Relaxed structures: Li2AgF6

Films of Li2AgF6 with (100) faces were cut to different thicknesses. Each has the bulk's composition, and bare surfaces. The in-plane lattice was held at the bulk's, and all atoms relaxed.

Li2AgF6 (P42/mnm), relaxed in PBEsol (VASP):
{"group": "P4_2/mnm", "cell": {"a": 4.726, "c": 9.016}, "sites": [["Ag", "2b", 0, 0, 0.5], ["F", "4f", 0.1856, 0.1856, 0], ["F", "8j", 0.189, 0.189, 0.3374], ["Li", "4e", 0, 0, 0.16]]}

The (100) surface of Li2AgF6 (P42/mnm), 4.7 Å film, relaxed in PBEsol (VASP):
18
Lattice="4.7257 0 0 0 9.0158 0 0 0 17.1494" pbc="T T F"
F 0.446 0 6.429
F 0.973 3.105 6.513
F 0.973 5.911 6.513
Li 0.197 1.504 7.433
Ag 0.044 4.508 7.404
Li 0.197 7.512 7.433
F 3.789 0 8.01
F 3.778 3.038 8.183
F 3.778 5.978 8.183
F 1.415 1.47 8.966
F 1.415 7.545 8.966
F 1.426 4.508 9.139
Ag 2.407 0 9.745
Li 2.56 3.004 9.716
Li 2.56 6.011 9.716
F 3.336 1.403 10.637
F 3.336 7.613 10.637
F 2.809 4.508 10.72

The (100) surface of Li2AgF6 (P42/mnm), 7.1 Å film, relaxed in PBEsol (VASP):
27
Lattice="4.7257 0 0 0 9.0158 0 0 0 19.5122" pbc="T T F"
F 0.264 0 6.479
F 0.824 3.1 6.458
F 0.824 5.916 6.458
Li 0.049 1.523 7.374
Ag 4.646 4.508 7.377
Li 0.049 7.493 7.374
F 3.634 0 8.186
F 3.691 3.016 8.17
F 3.691 6 8.17
F 1.38 1.436 8.935
F 1.38 7.58 8.935
F 1.45 4.508 8.981
Ag 2.363 0 9.756
Li 2.363 3.072 9.756
Li 2.363 5.944 9.756
F 3.276 4.508 10.532
F 3.346 1.436 10.577
F 3.346 7.58 10.577
F 1.092 0 11.326
F 1.034 3.016 11.342
F 1.034 6 11.342
Li 4.677 1.523 12.138
Ag 0.079 4.508 12.135
Li 4.677 7.493 12.138
F 4.462 0 13.034
F 3.902 3.1 13.054
F 3.902 5.916 13.054

The (100) surface of Li2AgF6 (P42/mnm), 9.5 Å film, relaxed in PBEsol (VASP):
36
Lattice="4.7257 0 0 0 9.0158 0 0 0 21.8749" pbc="T T F"
F 0.887 3.098 6.348
F 0.887 5.918 6.348
F 0.169 0 6.485
Li 0.148 1.579 7.324
Ag 0.001 4.508 7.284
Li 0.148 7.437 7.324
F 3.803 3.022 8.136
F 3.803 5.994 8.136
F 3.651 0 8.154
F 1.428 1.455 8.867
F 1.428 7.561 8.867
F 1.565 4.508 9.003
Li 2.507 3.091 9.634
Li 2.507 5.924 9.634
Ag 2.389 0 9.702
F 3.358 1.451 10.514
F 3.358 7.565 10.514
F 3.407 4.508 10.662
F 1.044 0 11.213
F 0.995 3.057 11.361
F 0.995 5.959 11.361
Li 0.144 1.416 12.241
Ag 0.026 4.508 12.173
Li 0.144 7.599 12.241
F 3.928 0 12.872
F 3.791 3.053 13.007
F 3.791 5.963 13.007
F 1.44 1.486 13.739
F 1.288 4.508 13.721
F 1.44 7.53 13.739
Ag 2.363 0 14.59
Li 2.51 2.929 14.551
Li 2.51 6.087 14.551
F 2.532 4.508 15.39
F 3.25 1.41 15.526
F 3.25 7.605 15.526
